Relaxed structures: BaTiO3

The crystal structure of BaTiO3 was changed from Pm-3m to R3m, Amm2 or P4mm. The composition was held, and the atoms and the lattice relaxed within each structure's symmetry.

BaTiO3 (Pm-3m), unstable to distortion according to a learned potential, relaxed in RPBE (VASP):
{"group": "Pm-3m", "cell": {"a": 4.057}, "sites": [["Ba", "1b", 0.5, 0.5, 0.5], ["O", "3d", 0, 0, 0.5], ["Ti", "1a", 0, 0, 0]]}

BaTiO3 (R3m), relaxed in RPBE (VASP):
{"group": "R3m", "cell": {"a": 5.8, "c": 7.193}, "sites": [["Ba", "3a", 0, 0, 0.006], ["O", "9b", 0.1712, 0.3425, 0.3145], ["Ti", "3a", 0, 0, 0.5217]]}

BaTiO3 (Amm2), relaxed in RPBE (VASP):
{"group": "Amm2", "cell": {"a": 3.978, "b": 5.897, "c": 5.982}, "sites": [["Ba", "2a", 0, 0, 0.0131], ["O", "2a", 0, 0, 0.4799], ["O", "4e", 0.5, 0.238, 0.7283], ["Ti", "2b", 0.5, 0, 0.5302]]}

BaTiO3 (P4mm), relaxed in RPBE (VASP):
{"group": "P4mm", "cell": {"a": 3.996, "c": 4.393}, "sites": [["Ba", "1b", 0.5, 0.5, 0.6049], ["O", "1a", 0, 0, 0.5264], ["O", "2c", 0, 0.5, 0.0558], ["Ti", "1a", 0, 0, 0.1171]]}
